Relaxed structures: Mn2CoAl

One point defect at a time was put into Mn2CoAl: Al-on-Co antisite; Mn-on-Co antisite. The perfect cell has 32 atoms. Its lattice was held, and the atoms relaxed.

A neutral Al-on-Co antisite in Mn2CoAl (F-43m), 32-atom cell, spin-polarized, relaxed in r2SCAN (VASP):
{"group": "F-43m", "cell": {"a": 11.813}, "sites": [["Al", "4d", 0.25, 0.25, 0.75], ["Al", "16e", 0.119, 0.119, 0.881], ["Al", "16e", 0.1261, 0.1261, 0.3739], ["Co", "4c", 0.25, 0.25, 0.25], ["Co", "24f", 0, 0, 0.2497], ["Mn", "4a", 0, 0, 0], ["Mn", "4b", 0, 0, 0.5], ["Mn", "16e", 0.1202, 0.1202, 0.6202], ["Mn", "16e", 0.1264, 0.1264, 0.1264], ["Mn", "24g", 0.0024, 0.25, 0.75]]}

A neutral Al-on-Co antisite in Mn2CoAl (F-43m), 32-atom cell, spin-polarized, relaxed in PBEsol (Quantum ESPRESSO) (doubtful):
{"group": "F-43m", "cell": {"a": 11.298}, "sites": [["Al", "4d", 0.25, 0.25, 0.75], ["Al", "16e", 0.1204, 0.1204, 0.8796], ["Al", "16e", 0.1253, 0.1253, 0.3747], ["Co", "4c", 0.25, 0.25, 0.25], ["Co", "24f", 0, 0, 0.2506], ["Mn", "4a", 0, 0, 0], ["Mn", "4b", 0, 0, 0.5], ["Mn", "16e", 0.1241, 0.1241, 0.6241], ["Mn", "16e", 0.1255, 0.1255, 0.1255], ["Mn", "24g", 0.0017, 0.25, 0.75]]}
